Computed properties of Zn2Pb2SSe3 (P3m1)

This crystal was built from Mg2Cd2SSe3 (P3m1; itself made from CdSe by substitution) by replacing Cd by Pb, then replacing Mg by Zn.

The geometry is from HSE06 (VASP, 450 eV cutoff) under symmetry constraints. Values from r2SCAN (VASP) follow a separate relaxation.

Computing times, on virtual CPUs of a shared Intel Xeon server
Method | k-points | One run
HSE06 (VASP) | 5×5×2 | not given
r2SCAN (VASP) | 7×7×2 | not given
GLLB-SC (GPAW) | 7×7×2 | 1.7 min on 2 CPUs
M05-2X (VASP) | 4×4×1 | not given
One run is the wall time to compute the 8-atom cell from scratch, at fixed geometry with those k-points, plus any analysis of its bands, orbitals and charges, which differs between methods. Semilocal runs correct the energies, forces and stresses of HSE06 (VASP) for a coarse k-mesh, and a single run's time leaves them out.

A machine-learned potential finds that this structure, once disturbed, distorts and gains at least 67 meV per atom. Spin-orbit coupling is left out of the properties listed below, though the crystal holds Pb. The formation energy's elemental references include the S8 molecule. The HSE06 k-mesh is coarse, which can put its gap about 0.05 eV off.

data_Zn2Pb2SSe3
_symmetry_space_group_name_H-M 'P3m1'
_symmetry_Int_Tables_number 156
_cell_length_a 4.117
_cell_length_b 4.117
_cell_length_c 15.903
_cell_angle_alpha 90
_cell_angle_beta 90
_cell_angle_gamma 120
loop_
_atom_site_label
_atom_site_fract_x
_atom_site_fract_y
_atom_site_fract_z
Zn1 0.6667 0.3333 0.7797
Zn2 0.3333 0.6667 0.9829
S1 0.3333 0.6667 0.1377
Se1 0.6667 0.3333 0.4269
Se2 0.6667 0.3333 0.9415
Se3 0.3333 0.6667 0.7343
Pb1 0.6667 0.3333 0.2233
Pb2 0.3333 0.6667 0.5253

Method | Band gap (eV) | Formation energy (eV/atom) | Volume per atom (Å³) | Harmonic-mean electron mass (m_e)
HSE06 | 1.50 | −0.600 | 29.18 | n/a
r2SCAN | 1.07 | −0.628 | 28.77 | 0.666

In HSE06 the gap is indirect. M05-2X typically makes a semiconductor's gap 2.1 eV too wide. The hybrid M05-2X in the program VASP disagrees on the band gap, giving 3.57 eV. SOGGA11 in the program VASP disagrees on the harmonic-mean electron mass, giving 0.327 m_e.

At 0 K, the machine-learned potential MACE-MPA-0 finds a vibration that is very soft or unstable.